Crystal record: TiNbNi4Al2 (P4/mmm)

TiNbNi4Al2 was built from TiTaRu4Al2 (P4/mmm; itself made from TaRu2Al by substitution) by replacing Ta by Nb, then replacing Ru by Ni.

Method
GPAW relaxed the cell in PBE, with GPAW's PBE PAW data sets, plane waves to 650 eV, Gaussian smearing of 0.1 eV. A copy was also relaxed with the machine-learned potential PET-OMat-S and AM05 (VASP).

Computing times, on virtual CPUs of a shared server
Method | k-points | One run
PBE (GPAW) | 9×9×6 | 2 min on 8 CPUs
AM05 (VASP) | 9×9×6 | not given
revTPSS (VASP) | 9×9×6 | not given
PET-OMat-S | n/a | under 1 s on 1 CPU
One run is the wall time to compute the 8-atom cell from scratch, at fixed geometry with those k-points, plus any analysis of its bands, orbitals and charges, which differs between methods.

The density of states is a broadened average over interpolated bands, and can be 20% or more from the value at the Fermi level itself. The properties listed below are for a state with no moment on Ni.

Structure
Tetragonal, P4/mmm (No. 123), with a = 4.194 Å, c = 5.980 Å
Al 1b (0, 0, 1/2), 1c (1/2, 1/2, 0)
Ti 1d (1/2, 1/2, 1/2)
Ni 4i (0, 1/2, 0.253)
Nb 1a (0, 0, 0)

Properties
Method | Formation energy (eV/atom) | Volume per atom (Å³) | Bulk modulus (GPa) | Density of states at E_F (states/eV per atom)
PBE | −0.535 | 13.15 | n/a | 0.86
PET-OMat-S | −0.532 | 13.10 | 172 | n/a
AM05 | n/a | 12.68 | n/a | 0.84

It has no band gap in PBE, and the states at the Fermi level are mainly Ni d.

Stability
At 0 K, PET-OMat-S finds no imaginary vibration in a supercell of 64 atoms.